Relaxed structures: Au2AgIn

Superlattices of Au2AgIn and Cu2AgIn were built with (100) interfaces. Each has n planes of Au and then n of Cu, and n was varied. Indices refer to the conventional cell of the ordered crystal (Pmm2). Each stands free: its atoms and lattice relaxed, so the two kinds of layer share one in-plane lattice. The two pure crystals are given unstrained, in the same structure.

CuAuAgIn (P4/mmm), 2 + 2 superlattice, relaxed in PBEsol (GPAW):
{"group": "P4/mmm", "cell": {"a": 4.206, "c": 14.888}, "sites": [["Ag", "1a", 0, 0, 0], ["Ag", "1b", 0, 0, 0.5], ["Ag", "2g", 0, 0, 0.2258], ["Au", "4i", 0, 0.5, 0.3641], ["Cu", "4i", 0, 0.5, 0.1135], ["In", "1c", 0.5, 0.5, 0], ["In", "1d", 0.5, 0.5, 0.5], ["In", "2h", 0.5, 0.5, 0.2299]]}
